Crystal record: WIrRhAl (I4/mmm)

This crystal was modelled from WRh2Al (P4/mmm) by replacing 50% of the Rh by Ir in an ordered pattern.

Method
The geometry is from r2SCAN (our DFT code, 500 eV cutoff) under symmetry constraints. Values from the hybrid HSE06 (our DFT code) and PBEsol (our DFT code) follow a separate relaxation.

Computing times, on virtual CPUs of a shared AMD EPYC server
Method | k-points | One run
r2SCAN (our DFT code) | 9×9×9 | 63 s on 1 CPU
r2SCAN (VASP) | 9×9×9 | not given
PBEsol (our DFT code) | 9×9×9 | 38 s on 1 CPU
r2SCAN+D3(BJ)-ATM (our DFT code) | 9×9×9 | 40 s on 1 CPU
MS-PBEl (VASP) | 9×9×9 | not given
HSE06 (our DFT code) | 7×7×7 | 44 s on 6 CPUs
PBEsol+DMFT (w2dynamics) | 10×10×10 | not given
One run is the wall time to compute the 8-atom cell from scratch, at fixed geometry with those k-points, plus any analysis of its bands, orbitals and charges, which differs between methods. DMFT's k-points and times are for primitive cells, which can have fewer atoms, and one run covers its bands and all the iterations of its loop.

HSE06 tends to make a metal's bands too wide and its moments too large, so a GGA is often nearer to measurement. The density of states is a broadened average over interpolated bands, and can be 20% or more from the value at the Fermi level itself.

Structure
{"space_group": "I4/mmm (No. 139)", "abc_angstrom": [4.002, 4.002, 14.002], "angles": [90, 90, 90], "sites": [["Al", "4d", 0, 0.5, 0.25], ["Ir", "4e", 0, 0, 0.1331], ["Rh", "4e", 0, 0, 0.3641], ["W", "4c", 0, 0.5, 0]]}

Properties
Property | Method and value
Formation energy (eV/atom) | r2SCAN gives −0.661, HSE06 gives −0.767, PBEsol gives −0.625
Volume per atom (Å³) | r2SCAN gives 14.02, HSE06 gives 13.86, PBEsol gives 13.90
Bulk modulus (GPa) | r2SCAN gives 282, HSE06 gives 293, PBEsol gives 281
Density of states within 0.4 eV of E_F (states/eV per atom) | r2SCAN gives 0.29, HSE06 gives 0.19, PBEsol gives 0.33
Shear modulus (GPa) | r2SCAN gives 169, HSE06 gives 175, PBEsol gives 166
Debye temperature from elasticity (K) | r2SCAN gives 460, HSE06 gives 468, PBEsol gives 455

It has no band gap in r2SCAN, and the states at the Fermi level are mainly W d and Rh d. It has none in HSE06 either. Dynamical mean-field theory (PBEsol+DMFT in w2dynamics; U = 4.5 eV and J = 0.67 eV on Rh d) describes the paramagnet at 600 K. Such results depend on U and J. The paramagnet is a Fermi liquid. It has a mass enhancement of 1.0 and no large unscreened d moment.

Stability
At 0 K, PBEsol finds no imaginary vibration at the zone centre. Its r2SCAN energy of mixing from WRh2Al and WIr2Al in the P4/mmm structure is −9 meV/atom.